CoNi2In3 (P4/mmm)

CoNi2In3 was modelled from CoNi2Ga3 (P4/mmm) by replacing Ga by In.

Method
Structure relaxed by r2SCAN in the program VASP. Relaxed separately: PBEsol (VASP), the machine-learned potential SevenNet-0 and OFR2 (VASP).

Computing times, on virtual CPUs of a shared Intel Xeon server
Method | k-points | One run
r2SCAN (VASP) | 13×13×4 | 5.3 min on 8 CPUs
PBEsol (VASP) | 13×13×4 | 3 min on 2 CPUs
r2SCAN+SOC (VASP) | 13×13×4 | 12 min on 16 CPUs
LAK (VASP) | 13×13×4 | 14 min on 4 CPUs
OFR2 (VASP) | 13×13×4 | 5.7 min on 2 CPUs
SevenNet-0 | n/a | under 1 s on 1 CPU
One run is the wall time to compute the 6-atom cell from scratch, at fixed geometry with those k-points, plus any analysis of its bands, orbitals and charges, which differs between methods.

r2SCAN tends to overstate a metal's moments. OFR2 is an orbital-free form of r2SCAN, made for metals, which takes the density's Laplacian in place of the kinetic energy density. The density of states is a broadened average over interpolated bands, and can be 20% or more from the value at the Fermi level itself. Bulk CoNi2In3 was computed with parallel spins. At its relaxed geometry under PBEsol, the lower of two antiparallel starts ends within 15 meV per magnetic atom, so the true order is left open. That test may not hold for r2SCAN, which finds much larger moments.

Structure
The crystal is tetragonal (P4/mmm). Its primitive cell in fractional coordinates:
a, b, c = 3.15, 3.15, 9.219 Å; α, β, γ = 90°, 90°, 90°
Co 0 0 0
Ni 0 0 0.3357
Ni 0 0 0.6643
In 0.5 0.5 0.5
In 0.5 0.5 0.1671
In 0.5 0.5 0.8329

Properties
Property | r2SCAN | PBEsol | SevenNet-0 | OFR2
Formation energy (eV/atom) | −0.036 | −0.064 | −0.027 | −0.050
Spin moment per atom (μB) | 0.24 | 0.09 | n/a | 0.11
Volume per atom (Å³) | 15.25 | 14.81 | 15.47 | 14.82
Bulk modulus (GPa) | 126 | 142 | 133 | n/a
Density of states at E_F (states/eV per atom) | 0.44 | 0.55 | n/a | 0.55
Shear modulus (GPa) | 52 | 51 | 13 | n/a
Debye temperature from elasticity (K) | 314 | 312 | 162 | n/a
Highest phonon at Γ (cm⁻¹) | n/a | 197 | 170 | n/a

It has no band gap in r2SCAN, and the states at the Fermi level are mainly Ni d and Co d.

Stability
At 0 K, PBEsol finds no imaginary vibration at the zone centre.